Magnetic moments of InNiSb (Pna21)

The starting structure is that of AuTlSb (Pna21), with Au replaced by Ni, and Tl replaced by In.

Method
VASP relaxed the atoms and the lattice in PBE, with PBE PAW potentials (Ni_pv, In_d, Sb), a 520 eV cutoff, Gaussian smearing of 0.1 eV and 4×2×4 k-points along the computed cell's own vectors. The spins are collinear and spin–orbit coupling is left out, so no moment has an orbital part. An atom's moment is the part within a sphere round it, so the atoms' moments needn't add up to the cell's.

Computing times, on virtual CPUs of a shared Intel Xeon server
Method | k-points | Work | Runs | Total CPU time
PBE (VASP) | 4×2×4 | 1 cell of 24 atoms, relaxed | 7 | 7.8 h
A total includes any relaxation, mostly from another method's geometry, and further runs for band edges, spin states, other properties or references, whose cells and meshes can differ.

The PBE formation energy is against the pure elements, each relaxed by the same method, and has no fitted corrections. In a test on known compounds, such values lay typically 0.05 eV per atom from measured enthalpies, and over 0.18 in one case of ten. It doesn't show whether the crystal is stable against other compounds.

Structure
The crystal is orthorhombic, Pna21 (No. 33), with a = 6.403 Å, b = 13.257 Å, c = 6.026 Å. These and the sites are of the conventional cell, and the computed one has 24 atoms.

Element | Site | Position | Spin moment in PBE (μB)
Ni | 4a | 0.0225, 0.3864, 0.4779 | 0.00
Ni | 4a | 0.0269, 0.1365, 0.9895 | 0.00
In | 4a | 0.1453, 0.0322, 0.3444 | 0.00
In | 4a | 0.1342, 0.7883, 0.1145 | 0.00
Sb | 4a | 0.1261, 0.5644, 0.3546 | 0.00
Sb | 4a | 0.1620, 0.3089, 0.1204 | 0.00

Results
Property | Method and value
Net spin moment of the 24-atom cell | PBE gives 0.00 μB
Formation energy | PBE gives −0.084 eV/atom
Volume | PBE gives 21.31 Å³ per atom

In PBE the state given has no atom with a moment of 0.1 μB or more, and no gap or one of under 0.1 eV. Its spins started with sizes of 1.5 μB on Ni. The crystal was first relaxed from a start with parallel spins, and two other patterns of signs were then tried at that geometry. Both ended with much the same moments as the first. An order that wasn't tried may lie lower. The relaxation kept the symmetry of the atoms and their starting spins. Any distortions of under 0.02 Å were then averaged out.